Relaxed structures from a DFT study of Mg on Sn's site in SnO2 (P42/mnm)

They can include metastable forms and reference structures, such as a clean host or a free molecule. Learned potentials proposed many of the starting structures, and made any amorphous part.

A periodic cell (MgO48Sn23, charge -2), relaxed in r2SCAN:
72
Lattice="9.5187 0 0 0 9.5187 0 0 0 9.6027" pbc="T T T"
Mg 0.002 0.004 0.002
O 3.838 0.917 1.604
O 8.588 0.928 1.614
Sn 2.349 2.348 1.571
Sn 7.178 2.342 1.599
O 0.92 3.839 1.604
O 5.697 3.824 1.602
O 3.823 5.695 1.603
O 8.601 5.678 1.605
Sn 2.342 7.177 1.599
Sn 7.173 7.171 1.571
O 0.933 8.591 1.614
O 5.684 8.602 1.604
Sn 0.001 0 3.151
Sn 4.761 0 3.199
O 1.466 1.467 3.213
O 6.189 1.474 3.211
O 3.301 3.299 3.182
O 8.048 3.328 3.211
Sn 0.001 4.759 3.199
Sn 4.761 4.759 3.186
O 1.472 6.191 3.212
O 6.22 6.22 3.182
O 3.331 8.045 3.212
O 8.055 8.052 3.213
O 3.834 0.92 4.799
O 8.601 0.916 4.8
Sn 2.388 2.387 4.8
Sn 7.149 2.37 4.8
O 0.923 3.835 4.8
O 5.682 3.839 4.8
O 3.839 5.68 4.8
O 8.598 5.684 4.8
Sn 2.371 7.148 4.8
Sn 7.133 7.131 4.799
O 0.919 8.602 4.8
O 5.687 8.598 4.799
Sn 0.001 0.001 6.45
Sn 4.761 0 6.399
O 1.466 1.467 6.386
O 6.189 1.473 6.387
O 3.3 3.299 6.418
O 8.048 3.328 6.388
Sn 0.001 4.76 6.4
Sn 4.76 4.76 6.413
O 1.473 6.19 6.388
O 6.22 6.22 6.417
O 3.332 8.045 6.388
O 8.055 8.052 6.387
O 3.838 0.916 7.995
O 8.587 0.93 7.986
Sn 2.348 2.347 8.028
Sn 7.177 2.342 8
O 0.92 3.84 7.995
O 5.697 3.824 7.997
O 3.823 5.696 7.997
O 8.599 5.679 7.995
Sn 2.343 7.178 8.001
Sn 7.172 7.171 8.028
O 0.934 8.59 7.985
O 5.682 8.601 7.995
Sn 4.76 0 9.601
O 1.459 1.462 9.601
O 6.184 1.479 9.601
O 3.317 3.314 9.601
O 8.044 3.333 9.602
Sn 0.001 4.76 9.601
Sn 4.76 4.76 9.601
O 1.478 6.186 9.601
O 6.202 6.205 9.601
O 3.336 8.04 9.601
O 8.062 8.054 9.602

A periodic cell (MgO48Sn23), relaxed in r2SCAN:
72
Lattice="9.5187 0 0 0 9.5187 0 0 0 9.6027" pbc="T T T"
Sn 4.786 0.006 0.008
O 3.194 3.173 0.011
Sn 0 4.761 -0.001
O 1.436 6.255 0.023
O 8.046 7.985 0.001
O 1.519 0.655 0.625
O 1.152 8.97 1.472
O 8.516 0.899 1.594
O 3.938 0.965 1.635
Sn 7.15 2.365 1.596
O 0.926 3.765 1.574
O 5.648 3.804 1.584
O 3.803 5.622 1.58
O 8.588 5.646 1.594
Sn 7.135 7.119 1.562
Sn 2.462 7.161 1.557
O 5.687 8.579 1.604
Sn 2.383 2.299 1.682
O 1.396 6.321 3.114
Sn 9.418 0.112 3.196
O 6.205 1.488 3.227
O 3.312 3.298 3.205
O 8.057 3.319 3.205
Sn 0.008 4.754 3.18
Sn 4.77 4.762 3.191
O 6.221 6.227 3.186
O 8.128 8.03 3.153
O 3.328 8.066 3.179
Sn 4.806 9.516 3.212
O 1.415 1.49 3.277
O 3.826 0.899 4.801
O 8.563 0.951 4.846
Sn 2.396 2.385 4.794
Sn 7.119 2.412 4.811
O 0.956 3.87 4.786
O 5.682 3.886 4.801
O 3.806 5.708 4.761
O 8.613 5.687 4.78
Sn 7.179 7.148 4.782
Sn 2.342 7.178 4.769
O 5.72 8.596 4.799
O 0.904 8.653 4.76
O 3.347 3.346 6.333
Sn 0 0.011 6.446
O 1.48 1.493 6.405
O 6.16 1.495 6.396
O 8.025 3.366 6.391
Sn 0.002 4.759 6.386
Sn 4.758 4.839 6.387
O 1.455 6.21 6.37
O 6.224 6.241 6.4
O 3.325 8.039 6.375
O 8.067 8.054 6.393
Sn 4.766 9.507 6.397
Sn 2.482 2.455 7.88
O 3.774 0.897 8.017
O 8.614 1 7.967
Sn 7.155 2.374 7.99
O 0.931 3.777 8.018
O 5.61 3.796 7.981
O 3.736 5.633 8.008
O 8.626 5.668 7.989
Sn 7.16 7.144 8.01
Sn 2.313 7.2 7.982
O 0.902 8.616 7.994
O 5.694 8.62 7.995
Mg 9.259 9.489 9.514
O 6.194 1.481 9.584
O 8.039 3.336 9.596
Sn 4.74 4.728 9.582
O 6.176 6.175 9.573
O 3.386 8.019 9.568

A periodic cell (MgO48Sn23, charge +2), relaxed in r2SCAN:
72
Lattice="9.5187 0 0 0 9.5187 0 0 0 9.6027" pbc="T T T"
Sn 4.779 0.001 0.002
O 3.197 3.18 0.017
O 1.433 6.255 0.016
O 1.496 0.641 0.676
O 1.156 8.969 1.488
O 8.547 0.921 1.582
O 3.913 0.959 1.629
Sn 7.137 2.384 1.592
O 0.925 3.769 1.575
O 5.656 3.811 1.583
O 3.816 5.623 1.582
O 8.583 5.648 1.588
Sn 2.464 7.134 1.557
Sn 7.126 7.111 1.568
O 5.68 8.574 1.6
Sn 2.391 2.332 1.695
O 1.398 6.313 3.116
O 8.117 8.057 3.145
Sn 9.439 0.104 3.209
O 6.22 1.464 3.211
O 3.319 3.31 3.216
O 8.062 3.314 3.198
Sn 0.012 4.758 3.182
Sn 4.776 4.766 3.195
O 6.224 6.227 3.19
O 3.312 8.075 3.171
Sn 4.795 9.509 3.212
O 1.421 1.489 3.279
O 3.837 0.915 4.799
O 8.561 0.954 4.841
Sn 2.396 2.392 4.8
Sn 7.118 2.413 4.806
O 0.951 3.865 4.788
O 5.686 3.874 4.798
O 3.816 5.718 4.761
O 8.608 5.691 4.779
Sn 2.342 7.166 4.768
Sn 7.177 7.152 4.78
O 0.902 8.64 4.765
O 5.711 8.591 4.799
O 3.35 3.353 6.332
Sn 0.006 0.018 6.431
O 1.483 1.484 6.414
O 6.169 1.482 6.394
O 8.036 3.35 6.391
Sn 0.003 4.757 6.387
Sn 4.762 4.836 6.381
O 1.449 6.213 6.375
O 6.226 6.237 6.39
O 3.305 8.056 6.376
O 8.074 8.062 6.396
Sn 4.756 9.508 6.398
Sn 2.482 2.464 7.886
O 3.781 0.909 8.019
O 8.598 0.991 7.96
Sn 7.139 2.386 7.987
O 0.932 3.779 8.015
O 5.62 3.804 7.983
O 3.755 5.64 8.004
O 8.611 5.664 7.992
Sn 7.144 7.13 7.999
Sn 2.332 7.181 7.984
O 0.9 8.609 7.991
O 5.687 8.608 7.992
Mg 9.259 9.478 9.499
O 6.2 1.47 9.588
O 8.059 3.315 9.593
Sn 4.737 4.728 9.584
Sn 0.012 4.76 9.597
O 6.177 6.176 9.574
O 3.364 8.033 9.573
O 8.036 7.995 9.598

A periodic cell (MgO48Sn23, charge +2, atomic moments summing to 1.7 μB), relaxed in r2SCAN:
72
Lattice="9.5187 0 0 0 9.5187 0 0 0 9.6027" pbc="T T T"
O 3.198 3.182 0.018
O 1.433 6.257 0.012
O 1.472 0.616 0.711
O 1.134 8.947 1.504
O 8.581 0.939 1.571
O 3.891 0.954 1.617
Sn 7.125 2.406 1.588
O 0.921 3.768 1.574
O 5.645 3.814 1.589
O 3.818 5.615 1.579
O 8.586 5.651 1.588
Sn 2.471 7.115 1.561
Sn 7.123 7.105 1.567
O 5.681 8.578 1.594
Sn 2.406 2.363 1.708
O 1.398 6.311 3.119
O 8.12 8.07 3.136
Sn 9.449 0.099 3.234
O 6.233 1.453 3.195
O 3.324 3.318 3.23
O 8.065 3.307 3.195
Sn 0.004 4.76 3.184
Sn 4.778 4.777 3.201
O 6.226 6.234 3.19
O 3.306 8.076 3.166
Sn 4.794 9.505 3.207
O 1.423 1.493 3.272
O 3.833 0.912 4.793
O 8.557 0.959 4.836
Sn 2.396 2.391 4.804
Sn 7.111 2.413 4.803
O 0.949 3.865 4.79
O 5.687 3.874 4.793
O 3.818 5.722 4.767
O 8.612 5.701 4.779
Sn 2.348 7.166 4.771
Sn 7.179 7.16 4.777
O 0.912 8.644 4.779
O 5.712 8.595 4.798
O 3.353 3.354 6.327
Sn 9.513 0.033 6.416
O 1.484 1.479 6.421
O 6.172 1.481 6.395
O 8.036 3.345 6.388
Sn 4.773 4.831 6.377
Sn 9.513 4.758 6.386
O 1.445 6.218 6.382
O 6.23 6.238 6.383
O 3.298 8.062 6.383
O 8.08 8.067 6.404
Sn 4.757 9.513 6.395
Sn 2.491 2.479 7.882
O 3.771 0.908 8.023
O 8.61 0.99 7.961
Sn 7.138 2.387 7.984
O 0.932 3.781 8.017
O 5.619 3.8 7.981
O 3.766 5.63 8.003
O 8.611 5.668 7.989
Sn 7.133 7.121 7.997
Sn 2.36 7.153 7.984
O 0.904 8.601 7.992
O 5.681 8.604 7.988
Mg 9.24 9.46 9.491
Sn 4.786 0.002 9.598
O 6.212 1.465 9.589
O 8.058 3.313 9.592
Sn 4.746 4.722 9.583
Sn 0.002 4.762 9.596
O 6.175 6.175 9.574
O 3.342 8.048 9.575
O 8.029 7.987 9.592

A periodic cell (MgO48Sn23, charge -1, atomic moments summing to 0.8 μB), relaxed in r2SCAN:
72
Lattice="9.5187 0 0 0 9.5187 0 0 0 9.6027" pbc="T T T"
O 3.834 0.92 1.601
O 8.589 0.929 1.61
Sn 2.363 2.363 1.585
Sn 7.161 2.359 1.597
O 0.921 3.835 1.601
O 5.692 3.828 1.601
O 3.828 5.691 1.602
O 8.599 5.685 1.601
Sn 2.361 7.159 1.597
Sn 7.157 7.157 1.585
O 0.932 8.588 1.609
O 5.685 8.6 1.601
Sn 0.001 0 3.167
Sn 4.761 0.001 3.199
O 1.46 1.461 3.206
O 6.198 1.466 3.206
O 3.303 3.301 3.191
O 8.055 3.321 3.206
Sn 0.001 4.759 3.199
Sn 4.761 4.759 3.192
O 1.464 6.199 3.206
O 6.218 6.218 3.191
O 3.321 8.055 3.206
O 8.06 8.058 3.206
O 3.833 0.921 4.8
O 8.598 0.921 4.8
Sn 2.386 2.385 4.8
Sn 7.146 2.374 4.8
O 0.923 3.833 4.8
O 5.684 3.836 4.8
O 3.836 5.682 4.799
O 8.598 5.686 4.8
Sn 2.375 7.145 4.8
Sn 7.135 7.134 4.8
O 0.923 8.598 4.799
O 5.688 8.598 4.8
Sn 0.001 0 6.433
Sn 4.76 0 6.401
O 1.461 1.46 6.393
O 6.199 1.465 6.393
O 3.303 3.301 6.409
O 8.056 3.32 6.393
Sn 0.001 4.76 6.401
Sn 4.76 4.76 6.407
O 1.466 6.198 6.393
O 6.218 6.217 6.409
O 3.323 8.053 6.393
O 8.06 8.057 6.393
O 3.835 0.919 7.998
O 8.588 0.93 7.99
Sn 2.364 2.362 8.014
Sn 7.16 2.36 8.003
O 0.921 3.834 7.999
O 5.692 3.828 7.998
O 3.828 5.691 7.999
O 8.599 5.684 7.998
Sn 2.36 7.16 8.003
Sn 7.157 7.156 8.014
O 0.931 8.589 7.989
O 5.686 8.599 7.999
Mg 0.001 0 9.601
Sn 4.76 0 9.601
O 1.454 1.454 9.601
O 6.193 1.469 9.601
O 3.312 3.311 9.601
O 8.052 3.326 9.601
Sn 0.001 4.759 9.601
Sn 4.76 4.76 9.601
O 1.469 6.193 9.601
O 6.208 6.208 9.601
O 3.328 8.05 9.601
O 8.066 8.064 9.601

A periodic cell (MgO48Sn23, charge +1, atomic moments summing to 0.9 μB), relaxed in r2SCAN:
72
Lattice="9.5187 0 0 0 9.5187 0 0 0 9.6027" pbc="T T T"
Sn 4.782 0.003 0.003
O 3.197 3.176 0.013
O 1.433 6.257 0.018
O 1.484 0.655 0.658
O 1.151 8.967 1.483
O 8.536 0.915 1.59
O 3.914 0.956 1.629
Sn 7.132 2.386 1.594
O 0.926 3.766 1.574
O 5.65 3.813 1.583
O 3.812 5.623 1.581
O 8.585 5.648 1.59
Sn 2.464 7.141 1.558
Sn 7.127 7.11 1.569
O 5.687 8.579 1.601
Sn 2.394 2.325 1.69
O 1.398 6.315 3.116
O 8.121 8.052 3.147
Sn 9.439 0.101 3.213
O 6.216 1.47 3.214
O 3.318 3.306 3.213
O 8.063 3.312 3.199
Sn 0.01 4.757 3.181
Sn 4.773 4.766 3.195
O 6.221 6.228 3.189
O 3.319 8.069 3.173
Sn 4.796 9.511 3.212
O 1.416 1.491 3.274
O 3.831 0.909 4.799
O 8.561 0.955 4.841
Sn 2.396 2.39 4.798
Sn 7.116 2.413 4.808
O 0.953 3.867 4.787
O 5.686 3.877 4.797
O 3.812 5.712 4.763
O 8.608 5.69 4.778
Sn 2.346 7.168 4.771
Sn 7.177 7.151 4.781
O 0.908 8.643 4.767
O 5.716 8.594 4.798
O 3.351 3.35 6.33
Sn 0.003 0.018 6.431
O 1.48 1.487 6.411
O 6.168 1.484 6.396
O 8.036 3.352 6.391
Sn 0.001 4.76 6.386
Sn 4.764 4.835 6.382
O 1.448 6.214 6.376
O 6.225 6.239 6.392
O 3.312 8.051 6.379
O 8.076 8.059 6.396
Sn 4.76 9.507 6.396
Sn 2.483 2.463 7.882
O 3.776 0.905 8.019
O 8.603 0.992 7.964
Sn 7.142 2.385 7.987
O 0.934 3.78 8.017
O 5.62 3.804 7.983
O 3.753 5.635 8.004
O 8.614 5.666 7.992
Sn 7.146 7.133 8
Sn 2.334 7.179 7.983
O 0.904 8.611 7.992
O 5.691 8.613 7.993
Mg 9.257 9.478 9.507
O 6.199 1.474 9.587
O 8.056 3.318 9.595
Sn 4.739 4.731 9.582
Sn 0.007 4.761 9.599
O 6.177 6.178 9.574
O 3.37 8.03 9.572
O 8.039 7.991 9.6

A periodic cell (MgO96Sn47, charge -2), relaxed in r2SCAN:
144
Lattice="-9.5187 -9.5187 0 9.5187 -9.5187 0 0 -9.5187 9.6027" pbc="T T T"
O -1.484 -15.692 0
Sn -0.002 -14.284 0
O -3.301 -12.819 0
O 1.446 -12.812 0
O -6.172 -11.003 0
O -1.452 -10.971 0
O 3.294 -10.965 0
Mg -9.518 -9.517 0.001
Sn -4.765 -9.521 0
Sn 0 -9.519 0
Sn 4.765 -9.517 0
O -8.054 -8.053 0
O -3.294 -8.073 0
O 1.452 -8.067 0
O 6.172 -8.034 0
O -6.198 -6.199 0
O -1.446 -6.225 0
O 3.301 -6.218 0
Sn -4.759 -4.76 0
Sn 0.002 -4.754 0
Sn 4.759 -4.759 0
O -3.321 -3.32 0
O 1.484 -3.346 0
O -1.465 -1.466 0
O -0.939 -18.1 1.609
Sn -2.349 -16.689 1.597
Sn 2.352 -16.686 1.571
O -3.828 -15.209 1.602
O 0.926 -15.183 1.605
O -5.691 -13.347 1.602
O -0.918 -13.336 1.601
O 3.828 -13.348 1.602
Sn -7.17 -11.867 1.597
Sn -2.379 -11.898 1.605
Sn 2.377 -11.896 1.602
Sn 7.167 -11.87 1.571
O -8.58 -10.457 1.609
O -3.817 -10.437 1.601
O 0.92 -10.439 1.611
O 5.664 -10.445 1.605
O -5.665 -8.593 1.605
O -0.92 -8.599 1.611
O 3.817 -8.601 1.601
Sn -2.377 -7.142 1.603
Sn 2.379 -7.14 1.605
O -3.829 -5.69 1.602
O 0.918 -5.701 1.601
O -0.927 -3.855 1.605
Sn 0 -19.038 3.122
O -1.463 -20.501 3.205
O -3.336 -17.563 3.208
O 1.462 -17.574 3.204
O -6.216 -15.735 3.209
O -1.474 -15.702 3.208
O 3.303 -15.735 3.178
Sn -4.759 -14.278 3.195
Sn -0.003 -14.276 3.201
Sn 4.759 -14.278 3.194
O -8.044 -12.854 3.208
O -3.302 -12.821 3.209
O 1.45 -12.816 3.205
O 6.215 -12.822 3.178
O -6.183 -10.994 3.208
O -1.457 -10.976 3.21
O 3.297 -10.969 3.205
Sn -4.757 -9.521 3.201
Sn 0 -9.519 3.233
Sn 4.757 -9.516 3.201
O -3.298 -8.068 3.205
O 1.457 -8.062 3.21
O -1.45 -6.222 3.205
Sn 0.002 -4.762 3.201
O 0.922 -19.96 4.779
O -0.923 -18.115 4.779
O 3.834 -18.114 4.799
Sn -7.136 -16.654 4.819
Sn -2.375 -16.662 4.793
Sn 2.383 -16.655 4.784
O -3.836 -15.201 4.806
O 0.924 -15.203 4.799
O 5.683 -15.201 4.796
O -5.683 -13.355 4.806
O -0.924 -13.353 4.804
O 3.836 -13.355 4.796
O 8.595 -13.353 4.799
Sn -7.144 -11.894 4.793
Sn -2.383 -11.902 4.819
Sn 2.375 -11.894 4.81
Sn 7.136 -11.902 4.784
O -3.834 -10.442 4.804
O 0.923 -10.441 4.824
O 5.684 -10.442 4.799
O -0.922 -8.597 4.824
O 3.834 -8.595 4.804
Sn -2.375 -7.144 4.81
O 0.924 -5.684 4.804
Sn -0.003 -23.794 6.402
O 1.45 -22.335 6.397
O -1.457 -20.494 6.393
O 3.297 -20.488 6.397
Sn -4.757 -19.04 6.402
Sn 0 -19.038 6.37
Sn 4.757 -19.035 6.402
O -3.298 -17.587 6.397
O 1.457 -17.58 6.393
O 6.183 -17.562 6.395
O -6.216 -15.735 6.425
O -1.45 -15.74 6.397
O 3.302 -15.736 6.394
O 8.044 -15.702 6.394
Sn -4.759 -14.278 6.409
Sn 0.003 -14.281 6.402
Sn 4.759 -14.278 6.408
O 1.475 -12.854 6.395
O -3.303 -12.821 6.425
O 6.216 -12.821 6.394
O -1.462 -10.982 6.399
O 3.336 -10.994 6.394
O 1.462 -8.056 6.398
Sn 0 -9.519 6.481
O 0.926 -24.701 7.997
O -0.918 -22.855 8.002
O 3.828 -22.866 8.001
Sn -2.379 -21.416 7.998
Sn 2.377 -21.414 8
O -3.817 -19.955 8.002
O 0.92 -19.958 7.992
O 5.665 -19.963 7.997
O -5.664 -18.111 7.997
O -0.92 -18.117 7.992
O 3.817 -18.12 8.002
O 8.58 -18.099 7.994
Sn -7.167 -16.686 8.031
Sn -2.377 -16.661 8
Sn 2.379 -16.659 7.998
Sn 7.17 -16.689 8.006
O -3.828 -15.209 8.001
O 0.918 -15.22 8.002
O 5.69 -15.209 8
O -0.926 -13.374 7.997
O 3.828 -13.347 8
Sn -2.352 -11.87 8.032
Sn 2.348 -11.867 8.006
O 0.94 -10.456 7.994

A periodic cell (MgO96Sn47), relaxed in r2SCAN:
144
Lattice="-9.5187 -9.5187 0 9.5187 -9.5187 0 0 -9.5187 9.6027" pbc="T T T"
O -1.473 -15.716 0.004
Sn 0.002 -14.305 0.008
Sn 4.72 -14.319 0.008
O 3.298 -10.993 0
Sn -4.727 -9.514 0.018
Sn -0.001 -9.516 0.006
Sn 4.753 -9.521 0
O -3.294 -8.057 0.004
O 1.448 -8.058 0.004
O -6.333 -6.36 0.016
O -1.458 -6.204 0.002
O 3.313 -6.205 0.001
Sn 0.002 -4.734 0.003
O 1.443 -3.245 0.035
O -1.492 -1.521 0.012
O -8.007 -8.857 0.649
O -8.356 -10.067 1.486
O -1.005 -18.136 1.605
Sn -2.385 -16.681 1.601
O 0.916 -15.298 1.589
O -3.822 -15.199 1.596
O -5.658 -13.356 1.593
O -0.897 -13.371 1.612
O 3.789 -13.41 1.599
Sn -7.045 -11.873 1.57
Sn -2.355 -11.914 1.604
Sn 2.368 -11.909 1.6
Sn 7.11 -11.907 1.569
O -3.802 -10.454 1.61
O 0.918 -10.45 1.605
O 5.657 -10.45 1.606
O -5.572 -8.557 1.65
O -0.923 -8.596 1.608
O 3.817 -8.599 1.596
Sn -2.365 -7.131 1.608
Sn 2.383 -7.129 1.586
O -3.877 -5.725 1.601
O 0.94 -5.66 1.597
O -0.955 -3.855 1.595
Sn 2.388 -16.742 1.71
O -8.111 -12.704 3.13
O -1.406 -20.517 3.161
Sn -0.092 -18.93 3.192
O -3.349 -17.56 3.22
O -6.204 -15.723 3.179
O -1.465 -15.74 3.216
O 3.307 -15.742 3.241
Sn -4.742 -14.272 3.192
Sn 0.009 -14.317 3.21
Sn 4.76 -14.282 3.211
O 1.453 -12.85 3.197
O -3.289 -12.82 3.208
O 6.211 -12.818 3.19
O -6.185 -10.958 3.193
O -1.446 -10.979 3.208
O 3.299 -10.991 3.197
Sn -4.702 -9.525 3.226
Sn -0.001 -9.52 3.219
Sn 4.744 -9.52 3.197
O -3.263 -8.067 3.217
O 1.45 -8.06 3.175
O -1.448 -6.196 3.202
Sn 0.002 -4.73 3.182
O 1.425 -17.558 3.313
Sn 2.376 -7.14 4.745
O -0.908 -22.856 4.789
Sn -2.362 -21.407 4.782
Sn 2.359 -21.379 4.781
O -3.816 -19.955 4.786
O 0.9 -19.924 4.762
O -0.976 -18.103 4.841
O 3.844 -18.122 4.811
Sn -2.412 -16.642 4.812
O -8.569 -15.168 4.774
O -3.836 -15.172 4.804
O 0.931 -15.207 4.825
O 5.688 -15.194 4.806
O -0.921 -13.367 4.802
O 3.832 -13.353 4.8
O -5.702 -13.329 4.775
Sn -2.357 -11.902 4.815
Sn 2.367 -11.903 4.802
O -3.821 -10.456 4.824
O 0.93 -10.435 4.812
O -0.9 -8.583 4.82
O 3.826 -8.6 4.802
Sn -2.361 -7.13 4.811
Sn 2.4 -16.652 4.859
O -6.184 -15.697 6.312
Sn 0.003 -23.799 6.389
O 1.45 -22.339 6.386
O -1.442 -20.497 6.396
O 3.296 -20.497 6.399
Sn -4.754 -19.055 6.395
Sn 0.001 -19.034 6.403
Sn 4.762 -19.034 6.415
O -3.338 -17.566 6.416
O 1.452 -17.579 6.431
O 6.201 -17.567 6.394
O -1.477 -15.72 6.412
O 3.318 -15.724 6.432
O 8.058 -15.696 6.391
Sn 0 -14.277 6.41
Sn 4.763 -14.254 6.41
Sn -4.755 -14.232 6.388
O -3.304 -12.818 6.42
O 1.462 -12.836 6.399
O 6.228 -12.808 6.393
O -1.462 -10.981 6.413
O 3.327 -10.985 6.387
O 1.486 -8.035 6.38
Sn 0.006 -9.517 6.459
Sn -7.044 -16.596 7.872
O 0.931 -24.789 8.011
O -0.891 -22.879 8.001
O 3.767 -22.939 8.008
Sn -2.363 -21.42 7.996
Sn 2.367 -21.418 8
O 0.918 -19.966 8.005
O 5.665 -19.972 8.005
O -3.811 -19.938 8.002
O -5.722 -18.13 8.019
O -0.931 -18.115 8.006
O 3.816 -18.121 8.008
O 8.622 -18.041 7.977
Sn -2.379 -16.651 8.008
Sn 2.381 -16.65 8.02
Sn 7.158 -16.672 7.998
O -3.911 -15.25 8.004
O 0.931 -15.191 8.018
O 5.702 -15.192 7.991
O -0.932 -13.368 8.001
O 3.821 -13.331 8.008
Sn -2.377 -11.897 8.029
Sn 2.337 -11.843 7.995
O 0.921 -10.424 8.001
Mg 9.268 -19.078 9.524
Sn -4.74 -23.796 9.586
O 1.453 -22.37 9.601
O 6.152 -22.387 9.591
O -3.279 -22.344 9.598
O -6.13 -20.514 9.584
O -1.44 -20.504 9.602
O 6.182 -17.567 9.592

A periodic cell (MgO96Sn47, charge +2, atomic moments summing to 1.7 μB), relaxed in r2SCAN:
144
Lattice="-9.5187 -9.5187 0 9.5187 -9.5187 0 0 -9.5187 9.6027" pbc="T T T"
O -1.443 -15.746 0.005
Sn 0.009 -14.299 0.005
Sn 4.722 -14.318 0.007
O 1.461 -12.854 0
O -1.444 -10.983 0
O 3.305 -10.994 0
Sn -4.726 -9.519 0.01
Sn 0 -9.515 0.008
Sn 4.755 -9.525 -0.001
O -3.308 -8.054 0.005
O 1.454 -8.057 0.008
O -6.333 -6.356 0.021
O -1.463 -6.203 0.001
O 3.322 -6.207 0.002
Sn -0.001 -4.744 0.002
O 1.438 -3.243 0.028
O -1.501 -1.526 0.006
O -8.072 -8.903 0.74
O -8.385 -10.092 1.516
O -0.931 -18.112 1.581
Sn -2.395 -16.651 1.598
O 0.914 -15.3 1.591
O -3.821 -15.197 1.597
O -5.643 -13.371 1.592
O -0.903 -13.38 1.608
O 3.793 -13.409 1.602
Sn -7.031 -11.922 1.575
Sn -2.357 -11.912 1.601
Sn 2.371 -11.909 1.599
Sn 7.108 -11.922 1.575
O -3.82 -10.455 1.608
O 0.921 -10.452 1.601
O 5.672 -10.452 1.601
O -5.629 -8.572 1.631
O -0.927 -8.594 1.603
O 3.837 -8.593 1.598
Sn -2.37 -7.13 1.603
Sn 2.388 -7.13 1.589
O -3.88 -5.721 1.604
O 0.946 -5.655 1.597
O -0.946 -3.848 1.596
Sn 2.412 -16.68 1.737
O -8.112 -12.708 3.135
O -1.407 -20.482 3.151
Sn -0.06 -18.941 3.248
O -3.299 -17.592 3.203
O -1.448 -15.756 3.211
O -6.199 -15.724 3.178
Sn -4.738 -14.275 3.201
Sn 0.007 -14.308 3.211
Sn 4.77 -14.267 3.214
O -3.288 -12.822 3.203
O 1.455 -12.848 3.198
O 6.222 -12.81 3.201
O -6.207 -10.952 3.184
O -1.446 -10.976 3.202
O 3.304 -10.99 3.195
Sn -4.715 -9.527 3.221
Sn 0 -9.52 3.202
Sn 4.751 -9.526 3.197
O -3.283 -8.064 3.208
O 1.451 -8.062 3.174
O -1.453 -6.197 3.197
Sn 0.004 -4.738 3.186
O 1.435 -17.551 3.308
O 3.321 -15.727 3.269
Sn 2.379 -7.142 4.741
O -0.904 -22.85 4.787
Sn -2.353 -21.398 4.792
Sn 2.363 -21.391 4.789
O -3.814 -19.955 4.79
O 0.911 -19.929 4.788
O 3.843 -18.121 4.809
Sn -2.406 -16.643 4.816
O -8.571 -15.176 4.778
O -3.828 -15.179 4.801
O 0.934 -15.203 4.825
O 5.693 -15.19 4.806
O -0.921 -13.365 4.804
O -5.693 -13.327 4.774
O 3.836 -13.344 4.807
Sn -2.358 -11.902 4.804
Sn 2.368 -11.9 4.798
O -3.824 -10.457 4.818
O 0.927 -10.432 4.804
O -0.908 -8.582 4.801
O 3.834 -8.597 4.795
Sn -2.369 -7.127 4.801
O -0.963 -18.099 4.856
Sn 2.402 -16.649 4.873
O -6.179 -15.697 6.301
Sn 0.004 -23.798 6.39
O 1.453 -22.344 6.39
O -1.436 -20.493 6.403
O 3.3 -20.5 6.401
Sn -4.758 -19.049 6.394
Sn 0.006 -19.033 6.429
Sn 4.759 -19.038 6.412
O -3.337 -17.568 6.415
O 1.456 -17.579 6.438
O 6.211 -17.577 6.392
O -1.476 -15.721 6.415
O 3.326 -15.721 6.439
O 8.065 -15.708 6.386
Sn -0.003 -14.282 6.411
Sn 4.774 -14.254 6.406
Sn -4.75 -14.235 6.386
O -3.301 -12.819 6.407
O 1.453 -12.823 6.405
O 6.232 -12.808 6.394
O -1.453 -10.976 6.415
O 3.313 -10.976 6.393
Sn 0.002 -9.502 6.421
O 1.49 -8.045 6.387
Sn -7.032 -16.575 7.866
O 0.93 -24.795 8.012
O -0.898 -22.889 8.004
O 3.772 -22.942 8.007
Sn -2.362 -21.419 7.997
Sn 2.372 -21.422 8.002
O 0.925 -19.968 8.016
O 5.671 -19.974 8.002
O -3.823 -19.946 7.999
O -5.74 -18.133 8.025
O -0.933 -18.111 8.015
O 3.832 -18.114 8.009
O 8.624 -18.052 7.963
Sn -2.384 -16.652 8.009
Sn 2.385 -16.65 8.024
Sn 7.157 -16.665 7.99
O -3.912 -15.251 8.003
O 0.937 -15.185 8.017
O 5.711 -15.195 7.992
O -0.931 -13.364 8.002
O 3.835 -13.338 8.009
Sn -2.393 -11.915 8.019
Sn 2.367 -11.872 7.997
O 0.918 -10.431 7.996
Mg 9.244 -19.111 9.487
Sn -4.73 -23.803 9.585
O -3.283 -22.344 9.597
O -6.17 -20.494 9.594
O 6.217 -17.587 9.597
O -3.361 -12.871 9.594
